Relaxed structures: InGaAsSb

In InGaAsSb, one As atom in 9 was replaced by Si, P or S. All runs used one cell of 36 atoms, in which the atoms and the lattice relaxed.

Si substituting for As in InGaAsSb (P3m1), 1 in 9, relaxed in LDA (VASP):
{"group": "R3m", "cell": {"a": 12.655, "c": 21.409}, "sites": [["As", "3a", 0, 0, 0.2359], ["As", "3a", 0, 0, 0.9032], ["As", "18c", 0.0003, 0.3351, 0.2368], ["Ga", "9b", 0.1073, 0.2145, 0.6011], ["Ga", "9b", 0.11, 0.555, 0.9344], ["Ga", "9b", 0.1102, 0.5551, 0.6019], ["In", "3a", 0, 0, 0.1141], ["In", "3a", 0, 0, 0.4513], ["In", "3a", 0, 0, 0.781], ["In", "18c", 0.0001, 0.3351, 0.115], ["Sb", "9b", 0.1097, 0.2194, 0.3907], ["Sb", "9b", 0.1099, 0.555, 0.7252], ["Sb", "9b", 0.11, 0.555, 0.3914], ["Si", "3a", 0, 0, 0.5697]]}

P substituting for As in InGaAsSb (P3m1), 1 in 9, relaxed in LDA (VASP):
{"group": "R3m", "cell": {"a": 12.73, "c": 21.235}, "sites": [["As", "3a", 0, 0, 0.2367], ["As", "3a", 0, 0, 0.5694], ["As", "18c", 0.0013, 0.3345, 0.5696], ["Ga", "9b", 0.108, 0.2159, 0.9348], ["Ga", "9b", 0.1109, 0.2219, 0.6022], ["Ga", "9b", 0.111, 0.5555, 0.9357], ["In", "3a", 0, 0, 0.1141], ["In", "3a", 0, 0, 0.4466], ["In", "3a", 0, 0, 0.7834], ["In", "18c", 0.0004, 0.3337, 0.78], ["P", "3a", 0, 0, 0.9029], ["Sb", "9b", 0.1103, 0.2206, 0.7262], ["Sb", "9b", 0.1106, 0.2212, 0.0585], ["Sb", "9b", 0.1109, 0.5554, 0.0591]]}

S substituting for As in InGaAsSb (P3m1), 1 in 9, relaxed in LDA (VASP):
{"group": "R3m", "cell": {"a": 12.831, "c": 21.11}, "sites": [["As", "3a", 0, 0, 0.2373], ["As", "3a", 0, 0, 0.9033], ["As", "18c", 0.0016, 0.3346, 0.9031], ["Ga", "9b", 0.1071, 0.5535, 0.267], ["Ga", "9b", 0.1103, 0.2206, 0.2698], ["Ga", "9b", 0.1108, 0.2217, 0.9349], ["In", "3a", 0, 0, 0.1137], ["In", "3a", 0, 0, 0.4482], ["In", "3a", 0, 0, 0.7802], ["In", "18c", 0.0022, 0.3343, 0.7794], ["S", "3a", 0, 0, 0.5699], ["Sb", "9b", 0.1102, 0.2205, 0.7248], ["Sb", "9b", 0.1105, 0.5553, 0.0617], ["Sb", "9b", 0.1106, 0.2212, 0.0592]]}
